Computed properties of Si3GePd2 (F222)

Si3GePd2 was built from Si3GeSn2 (F222; itself made from Sn by substitution) by replacing Sn by Ta, then replacing Ta by Pd.

Structure relaxed by r2SCAN in our DFT code. Relaxed separately: PBE (our DFT code) and the machine-learned potential PET-OMat-S.

Computing times, on virtual CPUs of a shared Intel Xeon (Granite Rapids) server
Method | k-points | One run
r2SCAN (our DFT code) | 15×15×15 | 3.3 min on 4 CPUs
r2SCAN (VASP) | 15×15×15 | not given
PBE (our DFT code) | 15×15×15 | 4 min on 2 CPUs
PET-OMat-S | n/a | under 1 s on 1 CPU
One run is the wall time to compute the 6-atom cell from scratch, at fixed geometry with those k-points, plus any analysis of its bands, orbitals and charges, which differs between methods.

The cell's proportions changed by 22% as it relaxed. A machine-learned potential finds that this structure, once disturbed, distorts and gains at least 104 meV per atom. The density of states is a broadened average over interpolated bands, and can be 20% or more from the value at the Fermi level itself.

Property | r2SCAN | PBE | PET-OMat-S
Formation energy (eV/atom) | 0.099 | −0.015 | −0.008
Volume per atom (Å³) | 15.40 | 15.70 | 15.84
Density of states at E_F (states/eV per atom) | 0.37 | 0.40 | n/a

It has no band gap in r2SCAN.

At 0 K, PET-OMat-S finds it unstable, with imaginary vibration at the zone centre (down to 90i cm⁻¹). In r2SCAN it is unstable against its elements.

Orthorhombic, F222 (No. 22), with a = 2.866 Å, b = 5.511 Å, c = 23.398 Å
Si 8h (1/4, 1/4, 0.0803), 4b (0, 0, 1/2)
Ge 4d (1/4, 1/4, 3/4)
Pd 8g (0, 0, 0.1579)